Relaxed structures: CrGeTe2

Films of CrGeTe2 with (10-10) faces were cut to different thicknesses. Each has the bulk's composition, and bare surfaces. Indices refer to the conventional cell of the ordered crystal (P-3m1). The in-plane lattice was held at the bulk's, and all atoms relaxed.

The (10-10) surface of CrGeTe2 (P-3m1), 3.6 Å film, spin-polarized, relaxed in PBE (VASP):
4
Lattice="4.1622 0.0002 0 0.0004 6.7953 0 0 0 15.4039" pbc="T T F"
Te 3.122 1.51 6.661
Cr 1.041 0 7.702
Ge 1.041 3.398 7.702
Te 3.122 5.286 8.742

The (10-10) surface of CrGeTe2 (P-3m1), 7.2 Å film, spin-polarized, relaxed in PBE (VASP):
8
Lattice="4.1622 0.0002 0 0.0004 6.7953 0 0 0 19.007" pbc="T T F"
Te 3.122 0.947 6.462
Ge 1.041 2.672 7.447
Cr 1.041 6.624 8.074
Te 3.122 5 8.881
Te 1.041 1.795 10.126
Cr 3.122 0.171 10.933
Ge 3.122 4.124 11.56
Te 1.041 5.848 12.545

The (10-10) surface of CrGeTe2 (P-3m1), 10.8 Å film, spin-polarized, relaxed in PBE (VASP):
12
Lattice="4.1622 0.0002 0 0.0004 6.7953 0 0 0 22.61" pbc="T T F"
Te 3.122 1.122 6.407
Ge 1.041 2.766 7.556
Cr 1.041 6.647 7.892
Te 3.122 5.177 8.909
Te 1.041 1.593 10.145
Cr 3.122 0 11.305
Ge 3.122 3.398 11.305
Te 1.041 5.202 12.465
Te 3.122 1.619 13.701
Cr 1.041 0.148 14.718
Ge 1.041 4.029 15.054
Te 3.122 5.674 16.203

The (10-10) surface of CrGeTe2 (P-3m1), 14.4 Å film, spin-polarized, relaxed in PBE (VASP):
16
Lattice="4.1622 0.0002 0 0.0004 6.7953 0 0 0 26.213" pbc="T T F"
Te 3.121 1.084 6.424
Ge 1.04 2.734 7.555
Cr 1.04 6.644 7.935
Te 3.122 5.125 8.878
Te 1.04 1.64 10.171
Cr 3.122 6.786 11.178
Ge 3.121 3.581 11.344
Te 1.041 5.323 12.533
Te 3.122 1.473 13.681
Ge 1.042 3.214 14.869
Cr 1.041 0.009 15.035
Te 3.122 5.155 16.042
Te 1.041 1.67 17.335
Cr 3.122 0.151 18.279
Ge 3.122 4.062 18.658
Te 1.041 5.712 19.789
